Relaxed structures: Y4ScAg5

Films of Y4ScAg5 were cut with (110) or (101) faces. Each has the bulk's composition, and bare surfaces. Indices refer to the conventional cell of the ordered crystal (P4/mmm). On the cubic axes of the simpler crystal in which Sc and Y aren't told apart, (110) is of the type {110} and (101) is of the type {510}. The in-plane lattice was held at the bulk's, and all atoms relaxed.

Y4ScAg5 (P4/mmm), relaxed in PBEsol:
{"group": "P4/mmm", "cell": {"a": 3.51, "c": 18.022}, "sites": [["Ag", "1d", 0.5, 0.5, 0.5], ["Ag", "2h", 0.5, 0.5, 0.0871], ["Ag", "2h", 0.5, 0.5, 0.2957], ["Sc", "1a", 0, 0, 0], ["Y", "2g", 0, 0, 0.1934], ["Y", "2g", 0, 0, 0.3978]]}

Y4ScAg5 (P4/mmm), relaxed in r2SCAN+rVV10:
{"group": "P4/mmm", "cell": {"a": 3.534, "c": 18.149}, "sites": [["Ag", "1d", 0.5, 0.5, 0.5], ["Ag", "2h", 0.5, 0.5, 0.087], ["Ag", "2h", 0.5, 0.5, 0.2958], ["Sc", "1a", 0, 0, 0], ["Y", "2g", 0, 0, 0.1935], ["Y", "2g", 0, 0, 0.3978]]}

The (110) surface of Y4ScAg5 (P4/mmm), 9.9 Å film, relaxed in r2SCAN:
40
Lattice="18.2281 0 0 0 5.0221 0 0 0 20.4465" pbc="T T F"
Y 7.242 2.511 6.349
Y 10.986 2.511 6.349
Y 3.515 2.511 6.387
Y 14.713 2.511 6.387
Ag 5.403 0 6.642
Ag 12.825 0 6.642
Sc 0 2.511 6.623
Ag 1.593 0 6.734
Ag 9.114 0 6.652
Ag 16.635 0 6.734
Ag 5.421 2.511 8.776
Ag 9.114 2.511 8.752
Ag 12.807 2.511 8.776
Ag 1.663 2.511 8.896
Ag 16.565 2.511 8.896
Y 3.567 0 8.987
Y 7.263 0 9
Y 10.965 0 9
Y 14.661 0 8.987
Sc 0 0 9.079
Sc 0 2.511 11.368
Y 7.263 2.511 11.446
Y 10.965 2.511 11.446
Y 3.567 2.511 11.459
Y 14.661 2.511 11.459
Ag 1.663 0 11.55
Ag 16.565 0 11.55
Ag 5.421 0 11.671
Ag 9.114 0 11.695
Ag 12.807 0 11.671
Ag 1.593 2.511 13.712
Ag 16.635 2.511 13.712
Sc 0 0 13.823
Ag 5.403 2.511 13.805
Ag 9.114 2.511 13.795
Ag 12.825 2.511 13.805
Y 3.515 0 14.059
Y 7.242 0 14.098
Y 10.986 0 14.098
Y 14.713 0 14.059

The (110) surface of Y4ScAg5 (P4/mmm), 9.9 Å film, relaxed in PBEsol:
40
Lattice="18.0218 0 0 0 4.9644 0 0 0 20.4465" pbc="T T F"
Y 3.471 2.482 6.424
Y 7.161 2.482 6.381
Y 10.861 2.482 6.381
Y 14.55 2.482 6.424
Sc 0 2.482 6.611
Ag 5.342 0 6.699
Ag 9.011 0 6.704
Ag 12.68 0 6.699
Ag 1.577 0 6.777
Ag 16.445 0 6.777
Ag 9.011 2.482 8.749
Ag 5.36 2.482 8.773
Ag 12.662 2.482 8.773
Ag 1.632 2.482 8.878
Ag 16.39 2.482 8.878
Y 3.523 0 9.016
Y 7.182 0 9.027
Y 10.839 0 9.027
Y 14.499 0 9.016
Sc 0 0 9.098
Sc 0 2.482 11.349
Y 3.523 2.482 11.43
Y 7.182 2.482 11.42
Y 10.839 2.482 11.42
Y 14.499 2.482 11.43
Ag 1.632 0 11.569
Ag 16.39 0 11.569
Ag 5.36 0 11.674
Ag 9.011 0 11.698
Ag 12.662 0 11.674
Ag 1.577 2.482 13.669
Ag 5.342 2.482 13.748
Ag 9.011 2.482 13.742
Ag 12.68 2.482 13.748
Ag 16.445 2.482 13.669
Sc 0 0 13.835
Y 3.471 0 14.023
Y 14.55 0 14.023
Y 7.161 0 14.066
Y 10.861 0 14.066

The (101) surface of Y4ScAg5 (P4/mmm), 10.3 Å film, relaxed in r2SCAN:
30
Lattice="18.5708 0 0 0 3.5512 0 0 0 22.7368" pbc="T T F"
Y 10.779 0 6.558
Ag 1.377 1.776 6.697
Ag 4.774 1.776 7.167
Y 14.454 0 7.32
Sc 17.953 0 8.05
Ag 8.786 1.776 8.001
Ag 12.25 1.776 8.472
Y 2.801 0 8.657
Y 6.509 0 9.093
Ag 16.041 1.776 9.269
Y 10.108 0 10.052
Ag 0.562 1.776 10.054
Ag 4.358 1.776 10.632
Y 13.717 0 10.655
Sc 17.213 0 11.368
Ag 7.928 1.776 11.368
Y 2.138 0 12.081
Ag 11.497 1.776 12.105
Y 5.748 0 12.685
Ag 15.294 1.776 12.683
Ag 18.385 1.776 13.467
Y 9.346 0 13.643
Y 13.054 0 14.08
Ag 3.605 1.776 14.265
Sc 16.473 0 14.687
Ag 7.069 1.776 14.735
Y 1.401 0 15.416
Ag 11.082 1.776 15.569
Ag 14.478 1.776 16.039
Y 5.077 0 16.179

The (101) surface of Y4ScAg5 (P4/mmm), 10.3 Å film, relaxed in PBEsol:
30
Lattice="18.3605 0 0 0 3.5104 0 0 0 22.7368" pbc="T T F"
Y 10.665 0 6.611
Ag 1.371 1.755 6.742
Ag 4.707 1.755 7.235
Y 14.29 0 7.354
Ag 8.688 1.755 8.036
Sc 17.748 0 8.056
Ag 12.112 1.755 8.523
Y 2.758 0 8.683
Y 6.434 0 9.108
Ag 15.853 1.755 9.307
Y 9.989 0 10.065
Ag 0.55 1.755 10.059
Ag 4.31 1.755 10.633
Y 13.565 0 10.66
Sc 17.018 0 11.368
Ag 7.838 1.755 11.368
Y 2.111 0 12.077
Ag 11.366 1.755 12.104
Y 5.687 0 12.671
Ag 15.126 1.755 12.678
Ag 18.183 1.755 13.43
Y 9.242 0 13.628
Y 12.918 0 14.054
Ag 3.563 1.755 14.214
Sc 16.288 0 14.681
Ag 6.987 1.755 14.701
Y 1.385 0 15.383
Ag 10.968 1.755 15.502
Ag 14.305 1.755 15.995
Y 5.01 0 16.126

The (101) surface of Y4ScAg5 (P4/mmm), 10.3 Å film, relaxed in r2SCAN+rVV10:
30
Lattice="18.4877 0 0 0 3.534 0 0 0 22.7368" pbc="T T F"
Y 10.719 0 6.561
Ag 1.416 1.767 6.718
Ag 4.717 1.767 7.174
Y 14.389 0 7.323
Sc 17.882 0 8.047
Ag 8.741 1.767 8.015
Ag 12.183 1.767 8.484
Y 2.788 0 8.693
Y 6.47 0 9.091
Ag 15.974 1.767 9.28
Y 10.057 0 10.054
Ag 0.554 1.767 10.066
Y 13.658 0 10.643
Ag 4.345 1.767 10.648
Sc 17.136 0 11.368
Ag 7.892 1.767 11.368
Y 2.127 0 12.094
Ag 11.439 1.767 12.089
Y 5.728 0 12.683
Ag 15.231 1.767 12.671
Ag 18.298 1.767 13.457
Y 9.314 0 13.646
Y 12.996 0 14.043
Ag 3.601 1.767 14.253
Sc 16.39 0 14.689
Ag 7.043 1.767 14.722
Y 1.395 0 15.414
Ag 11.067 1.767 15.563
Ag 14.368 1.767 16.019
Y 5.065 0 16.176
